Crystal record: PtF2Br2 (Cmmm)

This crystal was built from PtCl2Br2 (P2/m) by replacing Cl by F.

How was it computed?
Our DFT code relaxed the cell in rVV10, with our DFT code's soft PAW datasets, plane waves to 420 eV, Gaussian smearing of 0.1 eV. A copy was also relaxed with the hybrid HSE06+D3(BJ) (our DFT code) and r2SCAN+D3(BJ) (our DFT code).

Computing times, on virtual CPUs of a shared AMD EPYC server
Method | k-points | One run
rVV10 (our DFT code) | 7×10×7 | 51 s on 1 CPU
r2SCAN+D3(BJ) (our DFT code) | 7×10×7 | 27 s on 1 CPU
TASK (VASP) | 7×10×7 | not given
HSE12 (our DFT code) | 4×6×4 | 79 s on 1 CPU
HSE06+D3(BJ) (our DFT code) | 7×10×7 | 61 s on 4 CPUs
One run is the wall time to compute the 5-atom cell from scratch, at fixed geometry with those k-points, plus any analysis of its bands, orbitals and charges, which differs between methods.

Spin-orbit coupling is left out of the properties listed below, though the crystal holds Pt. The formation energy's elemental references include the Br2 molecule. HSE06+D3(BJ) (our DFT code): In tests on layered crystals, this functional made a layer's own lattice about 1% too small, and put the layers about 3% too close. The geometry comes from the rVV10 functional, which tends to make lattice constants too large, by up to about 3%.

What does the calculation predict?
Property | Method and value
Band gap (eV) | rVV10 gives 0.03, HSE06+D3(BJ) gives 1.54, r2SCAN+D3(BJ) gives 0.49
Formation energy (eV/atom) | rVV10 gives −1.040, HSE06+D3(BJ) gives −0.950, r2SCAN+D3(BJ) gives −1.042
Volume per atom (Å³) | rVV10 gives 19.21, HSE06+D3(BJ) gives 18.78, r2SCAN+D3(BJ) gives 19.02
Bulk modulus (GPa) | rVV10 gives 34, HSE06+D3(BJ) gives 30, r2SCAN+D3(BJ) gives 29
Harmonic-mean electron mass (m_e) | HSE06+D3(BJ) gives 0.625, r2SCAN+D3(BJ) gives 0.638

Local-orbital LDA in the program SIESTA disagrees on the volume per atom, giving 16.92 Å³.

What is known of its stability?
At 0 K, rVV10 finds no imaginary vibration at the zone centre.

Where are the atoms?
The crystal is orthorhombic (Cmmm). Its primitive cell in extended XYZ format, in Å:
5
Lattice="5.0803 0 0.2476 0 3.7132 0 -0.1412 0 5.0844" pbc="T T T"
F 1.357 0 1.464
F 3.583 0 3.867
Br 1.108 1.857 3.927
Br 3.831 1.857 1.405
Pt 0 0 0